Cubic PbSrHfZrO6 from first principles

PbSrHfZrO6 was derived from BaSrHfSnO6 (F-43m) by replacing Sn by Zr, then replacing Ba by Pb.

PBEsol: plane-wave DFT (Quantum ESPRESSO), gave the structure
HSE06@PBE: hybrid DFT (GPAW), at the PBEsol geometry
SevenNet-0: machine-learned potential, relaxed for itself
SCAN: meta-GGA DFT (VASP), at the PBEsol geometry

Computing times, on virtual CPUs of a shared server
Method | k-points | One run
PBEsol (Quantum ESPRESSO) | 6×6×6 | 2 min on 2 CPUs
SCAN (VASP) | 6×6×6 | not given
HSE06@PBE (GPAW) | 3×3×3 | not given
SevenNet-0 | n/a | under 1 s on 1 CPU
One run is the wall time to compute the 10-atom cell from scratch, at fixed geometry with those k-points, plus any analysis of its bands, orbitals and charges, which differs between methods.

A machine-learned potential finds that this structure, once disturbed, distorts and gains at least 38 meV per atom. The HSE06@PBE k-mesh misses a band edge, which was reached by a step of 0.67 eV along the PBEsol bands. Spin-orbit coupling is left out of the properties listed below, though the crystal holds Pb.

Property | Method and value
Band gap (eV) | PBEsol gives 3.02, HSE06@PBE gives 4.60, SCAN gives 3.41
Formation energy (eV/atom) | PBEsol gives −2.976, SevenNet-0 gives −2.907
Volume per atom (Å³) | PBEsol gives 14.02, SevenNet-0 gives 14.56
Harmonic-mean electron mass (m_e) | PBEsol gives 0.367
Highest TO phonon at Γ (cm⁻¹) | SevenNet-0 gives 820

In PBEsol the gap is indirect; the valence edge is mainly O p; the conduction edge is mainly Pb p.

At 0 K, PBEsol in the program VASP finds it unstable, with imaginary vibration at the zone centre (down to 177i cm⁻¹).

The crystal is cubic (F-43m). Its primitive cell in extended XYZ format, in Å:
10
Lattice="0 4.1235 4.1235 4.1235 0 4.1235 4.1235 4.1235 0" pbc="T T T"
O 2.056 4.123 4.123
O 6.191 4.123 4.123
O 4.123 2.056 4.123
O 4.123 6.191 4.123
O 4.123 4.123 2.056
O 4.123 4.123 6.191
Sr 2.062 2.062 2.062
Zr 4.123 4.123 4.123
Pb 6.185 6.185 6.185
Hf 0 0 0

Hf has 6 O at 2.06 Å; Zr has 6 O at 2.07 Å.